Relaxed structures: ZrTiS2Se2

Biaxial strain was applied to ZrTiS2Se2 in the (0001) plane. Positive strain is tensile. The atoms and the rest of the lattice relaxed, so that the only stress is the imposed one.

ZrTiS2Se2 (P3m1), relaxed in PBE+D3(BJ) (GPAW):
{"group": "P3m1", "cell": {"a": 3.559, "c": 11.541}, "sites": [["S", "1b", "1/3", "2/3", 0.1249], ["S", "1c", "2/3", "1/3", 0.3613], ["Se", "1b", "1/3", "2/3", 0.6357], ["Se", "1c", "2/3", "1/3", 0.8766], ["Ti", "1a", 0, 0, 0.013], ["Zr", "1a", 0, 0, 0.4885]]}

ZrTiS2Se2 (P3m1), relaxed in PBE+D3(BJ)-ATM (our DFT code):
{"group": "P3m1", "cell": {"a": 3.571, "c": 11.658}, "sites": [["S", "1b", "1/3", "2/3", 0.1232], ["S", "1c", "2/3", "1/3", 0.3626], ["Se", "1b", "1/3", "2/3", 0.6341], ["Se", "1c", "2/3", "1/3", 0.8784], ["Ti", "1a", 0, 0, 0.0132], ["Zr", "1a", 0, 0, 0.4885]]}

ZrTiS2Se2 (P3m1), relaxed in r2SCAN+rVV10 (our DFT code):
{"group": "P3m1", "cell": {"a": 3.617, "c": 11.916}, "sites": [["S", "1b", "1/3", "2/3", 0.1192], ["S", "1c", "2/3", "1/3", 0.3672], ["Se", "1b", "1/3", "2/3", 0.6283], ["Se", "1c", "2/3", "1/3", 0.8838], ["Ti", "1a", 0, 0, 0.0129], ["Zr", "1a", 0, 0, 0.4886]]}

ZrTiS2Se2 (P3m1), relaxed in optB88-vdW (SIESTA):
{"group": "P3m1", "cell": {"a": 3.638, "c": 11.952}, "sites": [["S", "1b", "1/3", "2/3", 0.1212], ["S", "1c", "2/3", "1/3", 0.3659], ["Se", "1b", "1/3", "2/3", 0.6289], ["Se", "1c", "2/3", "1/3", 0.8821], ["Ti", "1a", 0, 0, 0.014], ["Zr", "1a", 0, 0, 0.4878]]}

ZrTiS2Se2 (P3m1), -1.5% biaxial strain in the (0001) plane, relaxed in PBE+D3(BJ) (GPAW):
{"group": "P3m1", "cell": {"a": 3.506, "c": 11.65}, "sites": [["S", "1b", "1/3", "2/3", 0.1265], ["S", "1c", "2/3", "1/3", 0.3597], ["Se", "1b", "1/3", "2/3", 0.6361], ["Se", "1c", "2/3", "1/3", 0.8765], ["Ti", "1a", 0, 0, 0.0133], ["Zr", "1a", 0, 0, 0.488]]}

ZrTiS2Se2 (P3m1), -1.5% biaxial strain in the (0001) plane, relaxed in PBE+D3(BJ)-ATM (our DFT code):
{"group": "P3m1", "cell": {"a": 3.518, "c": 11.761}, "sites": [["S", "1b", "1/3", "2/3", 0.125], ["S", "1c", "2/3", "1/3", 0.3609], ["Se", "1b", "1/3", "2/3", 0.6347], ["Se", "1c", "2/3", "1/3", 0.8781], ["Ti", "1a", 0, 0, 0.0135], ["Zr", "1a", 0, 0, 0.4879]]}

ZrTiS2Se2 (P3m1), -1.5% biaxial strain in the (0001) plane, relaxed in optB88-vdW (SIESTA):
{"group": "P3m1", "cell": {"a": 3.584, "c": 12.056}, "sites": [["S", "1b", "1/3", "2/3", 0.1227], ["S", "1c", "2/3", "1/3", 0.3646], ["Se", "1b", "1/3", "2/3", 0.6295], ["Se", "1c", "2/3", "1/3", 0.8816], ["Ti", "1a", 0, 0, 0.0141], ["Zr", "1a", 0, 0, 0.4876]]}

ZrTiS2Se2 (P3m1), -3% biaxial strain in the (0001) plane, relaxed in PBE+D3(BJ) (GPAW):
{"group": "P3m1", "cell": {"a": 3.453, "c": 11.725}, "sites": [["S", "1b", "1/3", "2/3", 0.1281], ["S", "1c", "2/3", "1/3", 0.3581], ["Se", "1b", "1/3", "2/3", 0.6368], ["Se", "1c", "2/3", "1/3", 0.8759], ["Ti", "1a", 0, 0, 0.0134], ["Zr", "1a", 0, 0, 0.4877]]}

ZrTiS2Se2 (P3m1), -3% biaxial strain in the (0001) plane, relaxed in PBE+D3(BJ)-ATM (our DFT code):
{"group": "P3m1", "cell": {"a": 3.464, "c": 11.836}, "sites": [["S", "1b", "1/3", "2/3", 0.1266], ["S", "1c", "2/3", "1/3", 0.3592], ["Se", "1b", "1/3", "2/3", 0.6354], ["Se", "1c", "2/3", "1/3", 0.8775], ["Ti", "1a", 0, 0, 0.0136], ["Zr", "1a", 0, 0, 0.4876]]}

ZrTiS2Se2 (P3m1), -3% biaxial strain in the (0001) plane, relaxed in optB88-vdW (SIESTA):
{"group": "P3m1", "cell": {"a": 3.529, "c": 12.189}, "sites": [["S", "1b", "1/3", "2/3", 0.1243], ["S", "1c", "2/3", "1/3", 0.363], ["Se", "1b", "1/3", "2/3", 0.6296], ["Se", "1c", "2/3", "1/3", 0.8817], ["Ti", "1a", 0, 0, 0.0146], ["Zr", "1a", 0, 0, 0.4868]]}

ZrTiS2Se2 (P3m1), -4.5% biaxial strain in the (0001) plane, relaxed in PBE+D3(BJ) (GPAW):
{"group": "P3m1", "cell": {"a": 3.399, "c": 11.805}, "sites": [["S", "1b", "1/3", "2/3", 0.1298], ["S", "1c", "2/3", "1/3", 0.356], ["Se", "1b", "1/3", "2/3", 0.6378], ["Se", "1c", "2/3", "1/3", 0.8756], ["Ti", "1a", 0, 0, 0.0138], ["Zr", "1a", 0, 0, 0.487]]}

ZrTiS2Se2 (P3m1), -4.5% biaxial strain in the (0001) plane, relaxed in PBE+D3(BJ)-ATM (our DFT code):
{"group": "P3m1", "cell": {"a": 3.41, "c": 11.917}, "sites": [["S", "1b", "1/3", "2/3", 0.1284], ["S", "1c", "2/3", "1/3", 0.3571], ["Se", "1b", "1/3", "2/3", 0.6362], ["Se", "1c", "2/3", "1/3", 0.8774], ["Ti", "1a", 0, 0, 0.0141], ["Zr", "1a", 0, 0, 0.4868]]}

ZrTiS2Se2 (P3m1), -4.5% biaxial strain in the (0001) plane, relaxed in r2SCAN+rVV10 (our DFT code):
{"group": "P3m1", "cell": {"a": 3.454, "c": 12.202}, "sites": [["S", "1b", "1/3", "2/3", 0.1238], ["S", "1c", "2/3", "1/3", 0.3627], ["Se", "1b", "1/3", "2/3", 0.6302], ["Se", "1c", "2/3", "1/3", 0.8823], ["Ti", "1a", 0, 0, 0.0136], ["Zr", "1a", 0, 0, 0.4874]]}

ZrTiS2Se2 (P3m1), -4.5% biaxial strain in the (0001) plane, relaxed in optB88-vdW (SIESTA):
{"group": "P3m1", "cell": {"a": 3.475, "c": 12.28}, "sites": [["S", "1b", "1/3", "2/3", 0.1256], ["S", "1c", "2/3", "1/3", 0.3616], ["Se", "1b", "1/3", "2/3", 0.6302], ["Se", "1c", "2/3", "1/3", 0.8813], ["Ti", "1a", 0, 0, 0.0148], ["Zr", "1a", 0, 0, 0.4864]]}

ZrTiS2Se2 (P3m1), -4.5% biaxial strain in the (0001) plane, other dimensions held, relaxed in PBE+D3(BJ) (GPAW):
{"group": "P3m1", "cell": {"a": 3.399, "c": 11.539}, "sites": [["S", "1b", "1/3", "2/3", 0.1315], ["S", "1c", "2/3", "1/3", 0.3539], ["Se", "1b", "1/3", "2/3", 0.641], ["Se", "1c", "2/3", "1/3", 0.8727], ["Ti", "1a", 0, 0, 0.0133], ["Zr", "1a", 0, 0, 0.4876]]}

ZrTiS2Se2 (P3m1), -4.5% biaxial strain in the (0001) plane, other dimensions held, relaxed in PBE+D3(BJ)-ATM (our DFT code):
{"group": "P3m1", "cell": {"a": 3.41, "c": 11.66}, "sites": [["S", "1b", "1/3", "2/3", 0.13], ["S", "1c", "2/3", "1/3", 0.3551], ["Se", "1b", "1/3", "2/3", 0.6393], ["Se", "1c", "2/3", "1/3", 0.8745], ["Ti", "1a", 0, 0, 0.0136], ["Zr", "1a", 0, 0, 0.4874]]}

ZrTiS2Se2 (P3m1), -4.5% biaxial strain in the (0001) plane, other dimensions held, relaxed in optB88-vdW (SIESTA):
{"group": "P3m1", "cell": {"a": 3.475, "c": 11.951}, "sites": [["S", "1b", "1/3", "2/3", 0.1279], ["S", "1c", "2/3", "1/3", 0.3589], ["Se", "1b", "1/3", "2/3", 0.6338], ["Se", "1c", "2/3", "1/3", 0.8782], ["Ti", "1a", 0, 0, 0.0145], ["Zr", "1a", 0, 0, 0.4868]]}
